Computed properties of CoNiGeSi (P21)

The starting structure is that of CoSi (P2_13), with 1/2 of the Si replaced by Ge and 1/2 of the Co replaced by Ni in one ordered arrangement.

Method
The geometry is from PBE (GPAW, 650 eV cutoff) under symmetry constraints. Values from the machine-learned potential PET-OMat-S and PBEsol (VASP) follow a separate relaxation.

Computing times, on virtual CPUs of a shared server
Method | k-points | One run
PBE (GPAW) | 9×9×9 | 3.5 min on 8 CPUs
PBEsol (VASP) | 9×9×9 | not given
MS2 (VASP) | 9×9×9 | not given
PET-OMat-S | n/a | under 1 s on 1 CPU
One run is the wall time to compute the 8-atom cell from scratch, at fixed geometry with those k-points, plus any analysis of its bands, orbitals and charges, which differs between methods.

The density of states is a broadened average over interpolated bands, and can be 20% or more from the value at the Fermi level itself. The properties listed below are for a state with no moment on Co or Ni.

Structure
The crystal is monoclinic (P21). Its primitive cell in JSON:
{"lattice_angstrom": [[-4.5848, 0.0, 0.0013], [0.0, -4.5885, 0.0], [0.072, 0.0, 4.5642]], "species": ["Si", "Si", "Co", "Co", "Ni", "Ni", "Ge", "Ge"], "fractional": [[0.408, 0.6593, 0.152], [0.592, 0.1593, 0.848], [0.1198, 0.3561, 0.8621], [0.8802, 0.8561, 0.1379], [0.5974, 0.6395, 0.6453], [0.4026, 0.1395, 0.3547], [0.9093, 0.3452, 0.3404], [0.0907, 0.8452, 0.6596]]}

Stability
At 0 K, PET-OMat-S finds no imaginary vibration in a supercell of 64 atoms.

Properties
Method | Formation energy (eV/atom) | Volume per atom (Å³) | Bulk modulus (GPa) | Density of states at E_F (states/eV per atom)
PBE | −0.318 | 12.00 | n/a | 0.49
PET-OMat-S | −0.327 | 11.95 | 170 | n/a
PBEsol | −0.429 | 11.55 | n/a | 0.46

It has no band gap in PBE, and the states at the Fermi level are mainly Co d and Ni d.